Relaxed structures: Sr2MoO5

In Sr2MoO5, one Mo atom in 4 was replaced by V or Cr. All runs used one cell of 32 atoms, in which the atoms and the lattice relaxed.

Sr2MoO5 (C2/m), relaxed in r2SCAN:
{"group": "C2/m", "cell": {"a": 12.552, "b": 6.327, "c": 7.113, "beta": 93.27}, "sites": [["Mo", "4i", 0.2417, 0.5, 0.6508], ["O", "4g", 0, 0.2474, 0], ["O", "4i", 0.1244, 0, 0.4183], ["O", "4i", 0.152, 0.5, 0.4547], ["O", "8j", 0.2157, 0.2775, 0.7949], ["Sr", "4i", 0.0548, 0, 0.7741], ["Sr", "4i", 0.1336, 0.5, 0.0913]]}

Sr2MoO5 (C2/m), relaxed in PBEsol:
{"group": "C2/m", "cell": {"a": 12.491, "b": 6.278, "c": 7.068, "beta": 93.17}, "sites": [["Mo", "4i", 0.242, 0.5, 0.6508], ["O", "4g", 0, 0.2476, 0], ["O", "4i", 0.1231, 0, 0.4174], ["O", "4i", 0.1525, 0.5, 0.4526], ["O", "8j", 0.2149, 0.2761, 0.796], ["Sr", "4i", 0.0547, 0, 0.7744], ["Sr", "4i", 0.1337, 0.5, 0.0898]]}

V substituting for Mo in Sr2MoO5 (C2/m), 1 in 4, relaxed in r2SCAN:
32
Lattice="6.2191 -3.0792 1.0898 -1.4964 6.1621 6.9565 -1.4932 -6.1513 6.9473" pbc="T T T"
O 3.243 -1.364 2.054
Sr 5.172 -3.02 2.617
V 2.666 0.002 2.956
O 0.944 0.011 3.075
O 1.207 -3.114 3.547
O 3.362 0 4.48
O 3.816 -3.093 4.907
Mo 2.046 -3.073 5.071
Sr -0.365 -0.008 5.381
O 1.491 -4.477 6.015
O 1.478 -1.704 6.057
O 1.471 1.704 6.058
O -1.477 -4.619 6.908
O -1.439 -1.526 6.936
O -1.466 1.513 6.939
Sr 3.197 -0.007 7
Sr 3.086 -6.147 7.2
Sr 0.103 -3.146 7.955
O 4.709 1.573 8.009
Sr 0.076 3.162 7.965
O 1.762 -4.784 8.997
O 1.773 -1.393 8.978
O 1.759 1.417 8.991
Sr 3.644 -3.134 9.537
Mo 1.191 0.007 9.916
O -0.584 0.001 10.069
O -0.286 -3.03 10.499
O 1.949 0.007 11.481
O 2.316 -3.053 11.846
Mo 0.546 -3.073 12.026
Sr -1.925 0.021 12.366
O -0.013 -1.669 12.97

V substituting for Mo in Sr2MoO5 (C2/m), 1 in 4, relaxed in PBEsol:
32
Lattice="6.188 -3.0535 1.0891 -1.4821 6.1107 6.9133 -1.4805 -6.1025 6.9061" pbc="T T T"
O 3.237 -1.362 2.041
Sr 5.15 -2.997 2.605
V 2.65 0.002 2.943
O 0.928 0.01 3.054
O 1.213 -3.09 3.512
O 3.338 0.001 4.471
O 3.815 -3.067 4.887
Mo 2.044 -3.047 5.042
Sr -0.362 -0.008 5.353
O 1.479 -4.449 5.987
O 1.465 -1.68 6.028
O 1.459 1.682 6.03
O -1.464 -4.582 6.869
O -1.427 -1.517 6.894
O -1.453 1.501 6.896
Sr 3.183 -0.007 6.975
Sr 3.072 -6.098 7.173
Sr 0.114 -3.121 7.897
Sr 0.089 3.133 7.905
O 4.694 1.559 7.967
O 1.768 -4.738 8.942
O 1.78 -1.393 8.92
O 1.768 1.411 8.932
Sr 3.636 -3.107 9.481
Mo 1.188 0.005 9.858
O -0.588 -0.001 10.002
O -0.269 -3.007 10.423
O 1.939 0.006 11.428
O 2.33 -3.031 11.783
Mo 0.558 -3.05 11.955
Sr -1.906 0.018 12.294
O -0.009 -1.648 12.899

Cr substituting for Mo in Sr2MoO5 (C2/m), 1 in 4, relaxed in r2SCAN:
32
Lattice="6.1685 -3.151 1.0409 -1.5323 6.301 6.9033 -1.5297 -6.2986 6.9017" pbc="T T T"
O 3.168 -1.332 2.054
Sr 5.162 -3.146 2.498
Cr 2.66 -0.003 2.91
O 1.018 -0.007 3.083
O 1.162 -3.165 3.468
O 3.368 -0.001 4.362
O 3.764 -3.124 4.789
Mo 1.996 -3.128 4.995
Sr -0.49 -0.009 5.452
O 1.445 -1.725 5.942
O 1.439 1.723 5.943
O 1.46 -4.526 5.963
O -1.53 -1.562 6.91
O -1.523 1.562 6.898
Sr 3.142 -0.001 7.005
Sr 3.092 -6.299 7.08
Sr -0.029 -3.166 7.829
Sr -0.026 3.168 7.828
O 4.625 -7.89 7.941
O 4.633 1.592 7.93
O 1.669 -1.406 8.91
O 1.674 1.414 8.914
O 1.631 -4.973 8.952
Sr 3.608 -3.156 9.398
Mo 1.125 0.005 9.855
O -0.642 0.007 10.051
O -0.385 -3.136 10.369
O 1.921 0.004 11.404
O 2.219 -3.173 11.688
Mo 0.453 -3.17 11.896
Sr -2.028 0.013 12.353
O -0.077 -1.769 12.863

Cr substituting for Mo in Sr2MoO5 (C2/m), 1 in 4, relaxed in PBEsol:
32
Lattice="6.1376 -3.1272 1.0415 -1.517 6.2536 6.8625 -1.5145 -6.2511 6.8607" pbc="T T T"
O 3.168 -1.333 2.041
Sr 5.139 -3.123 2.488
Cr 2.648 -0.003 2.895
O 1.003 -0.007 3.053
O 1.17 -3.144 3.436
O 3.343 -0.001 4.357
O 3.765 -3.101 4.774
Mo 1.994 -3.106 4.969
Sr -0.485 -0.008 5.423
O 1.448 -4.503 5.936
O 1.432 -1.705 5.915
O 1.425 1.703 5.915
O -1.514 -1.551 6.87
O -1.508 1.551 6.857
Sr 3.128 -0.001 6.98
Sr 3.08 -6.251 7.054
Sr -0.017 -3.142 7.774
Sr -0.014 3.144 7.774
O 4.611 -7.83 7.901
O 4.616 1.579 7.89
O 1.647 -4.924 8.898
O 1.681 -1.403 8.855
O 1.686 1.412 8.858
Sr 3.6 -3.132 9.347
Mo 1.125 0.005 9.799
O -0.644 0.008 9.984
O -0.361 -3.108 10.296
O 1.911 0.004 11.354
O 2.235 -3.148 11.633
Mo 0.467 -3.144 11.83
Sr -2.006 0.012 12.282
O -0.075 -1.745 12.796
